Relaxed structures: BaAg2SiS2Te2

Biaxial strain was applied to BaAg2SiS2Te2 in the (001) plane. Positive strain is tensile. Indices refer to the conventional cell of the ordered crystal (C2). The atoms and the rest of the lattice relaxed, so that the only stress is the imposed one.

BaAg2SiS2Te2 (C2), +0.8% biaxial strain in the (001) plane, relaxed in HSE06:
{"group": "C2", "cell": {"a": 9.976, "b": 8.461, "c": 7.135, "beta": 131.03}, "sites": [["Ag", "2a", 0, 0.366, 0], ["Ag", "2a", 0, 0.9866, 0], ["Ba", "2b", 0, 0.6665, 0.5], ["S", "4c", 0.1648, 0.9977, 0.4732], ["Si", "2b", 0, 0.1334, 0.5], ["Te", "4c", 0.1963, 0.3104, 0.876]]}

BaAg2SiS2Te2 (C2), +0.8% biaxial strain in the (001) plane, relaxed in PBEsol:
{"group": "C2", "cell": {"a": 9.604, "b": 8.281, "c": 7.089, "beta": 131.7}, "sites": [["Ag", "2a", 0, 0.017, 0], ["Ag", "2a", 0, 0.3693, 0], ["Ba", "2b", 0, 0.6573, 0.5], ["S", "4c", 0.1745, 0.9904, 0.4789], ["Si", "2b", 0, 0.1303, 0.5], ["Te", "4c", 0.2092, 0.3069, 0.8889]]}

BaAg2SiS2Te2 (C2), +0.8% biaxial strain in the (001) plane, relaxed in r2SCAN:
{"group": "C2", "cell": {"a": 9.84, "b": 8.458, "c": 7.156, "beta": 131.13}, "sites": [["Ag", "2a", 0, 0.0055, 0], ["Ag", "2a", 0, 0.3594, 0], ["Ba", "2b", 0, 0.6626, 0.5], ["S", "4c", 0.1681, 0.9963, 0.4747], ["Si", "2b", 0, 0.1322, 0.5], ["Te", "4c", 0.2016, 0.3081, 0.8796]]}

BaAg2SiS2Te2 (C2), +1.6% biaxial strain in the (001) plane, relaxed in HSE06:
{"group": "C2", "cell": {"a": 10.058, "b": 8.529, "c": 7.11, "beta": 131.1}, "sites": [["Ag", "2a", 0, 0.363, 0], ["Ag", "2a", 0, 0.9846, 0], ["Ba", "2b", 0, 0.6678, 0.5], ["S", "4c", 0.1628, 0.9985, 0.4717], ["Si", "2b", 0, 0.1335, 0.5], ["Te", "4c", 0.195, 0.3114, 0.8751]]}

BaAg2SiS2Te2 (C2), +1.6% biaxial strain in the (001) plane, relaxed in PBEsol:
{"group": "C2", "cell": {"a": 9.68, "b": 8.347, "c": 7.062, "beta": 131.71}, "sites": [["Ag", "2a", 0, 0.0139, 0], ["Ag", "2a", 0, 0.3654, 0], ["Ba", "2b", 0, 0.6584, 0.5], ["S", "4c", 0.1722, 0.9917, 0.4765], ["Si", "2b", 0, 0.1306, 0.5], ["Te", "4c", 0.2074, 0.3084, 0.8873]]}

BaAg2SiS2Te2 (C2), +1.6% biaxial strain in the (001) plane, relaxed in r2SCAN:
{"group": "C2", "cell": {"a": 9.92, "b": 8.525, "c": 7.128, "beta": 131.17}, "sites": [["Ag", "2a", 0, 0.0033, 0], ["Ag", "2a", 0, 0.356, 0], ["Ba", "2b", 0, 0.6635, 0.5], ["S", "4c", 0.1659, 0.9974, 0.4726], ["Si", "2b", 0, 0.1324, 0.5], ["Te", "4c", 0.2001, 0.3093, 0.8786]]}

BaAg2SiS2Te2 (C2), +2.4% biaxial strain in the (001) plane, relaxed in HSE06:
{"group": "C2", "cell": {"a": 10.139, "b": 8.596, "c": 7.084, "beta": 131.15}, "sites": [["Ag", "2a", 0, 0.3596, 0], ["Ag", "2a", 0, 0.9839, 0], ["Ba", "2b", 0, 0.6689, 0.5], ["S", "4c", 0.1607, 0.9991, 0.4701], ["Si", "2b", 0, 0.1336, 0.5], ["Te", "4c", 0.1938, 0.3123, 0.8741]]}

BaAg2SiS2Te2 (C2), +2.4% biaxial strain in the (001) plane, relaxed in PBEsol:
{"group": "C2", "cell": {"a": 9.757, "b": 8.412, "c": 7.037, "beta": 131.74}, "sites": [["Ag", "2a", 0, 0.0111, 0], ["Ag", "2a", 0, 0.3617, 0], ["Ba", "2b", 0, 0.6595, 0.5], ["S", "4c", 0.1702, 0.9929, 0.4747], ["Si", "2b", 0, 0.1309, 0.5], ["Te", "4c", 0.2056, 0.3098, 0.8858]]}

BaAg2SiS2Te2 (C2), +2.4% biaxial strain in the (001) plane, relaxed in r2SCAN:
{"group": "C2", "cell": {"a": 10.0, "b": 8.592, "c": 7.104, "beta": 131.23}, "sites": [["Ag", "2a", 0, 0.0015, 0], ["Ag", "2a", 0, 0.3528, 0], ["Ba", "2b", 0, 0.6644, 0.5], ["S", "4c", 0.1639, 0.9983, 0.4711], ["Si", "2b", 0, 0.1326, 0.5], ["Te", "4c", 0.1987, 0.3103, 0.8776]]}

BaAg2SiS2Te2 (C2), +2.4% biaxial strain in the (001) plane, other dimensions held, relaxed in HSE06:
{"group": "C2", "cell": {"a": 10.133, "b": 8.596, "c": 7.239, "beta": 131.67}, "sites": [["Ag", "2a", 0, 0.3581, 0], ["Ag", "2a", 0, 0.9782, 0], ["Ba", "2b", 0, 0.6713, 0.5], ["S", "4c", 0.1611, 0.0003, 0.4711], ["Si", "2b", 0, 0.1344, 0.5], ["Te", "4c", 0.1927, 0.3129, 0.8727]]}

BaAg2SiS2Te2 (C2), +2.4% biaxial strain in the (001) plane, other dimensions held, relaxed in PBEsol:
{"group": "C2", "cell": {"a": 9.756, "b": 8.412, "c": 7.193, "beta": 132.33}, "sites": [["Ag", "2a", 0, 0.0069, 0], ["Ag", "2a", 0, 0.358, 0], ["Ba", "2b", 0, 0.6621, 0.5], ["S", "4c", 0.1705, 0.9944, 0.4758], ["Si", "2b", 0, 0.1321, 0.5], ["Te", "4c", 0.2049, 0.3103, 0.8851]]}

BaAg2SiS2Te2 (C2), +2.4% biaxial strain in the (001) plane, other dimensions held, relaxed in r2SCAN:
{"group": "C2", "cell": {"a": 9.995, "b": 8.592, "c": 7.261, "beta": 131.77}, "sites": [["Ag", "2a", 0, 0.3493, 0], ["Ag", "2a", 0, 0.9977, 0], ["Ba", "2b", 0, 0.6669, 0.5], ["S", "4c", 0.1642, 0.9996, 0.4721], ["Si", "2b", 0, 0.1336, 0.5], ["Te", "4c", 0.1978, 0.3109, 0.8764]]}
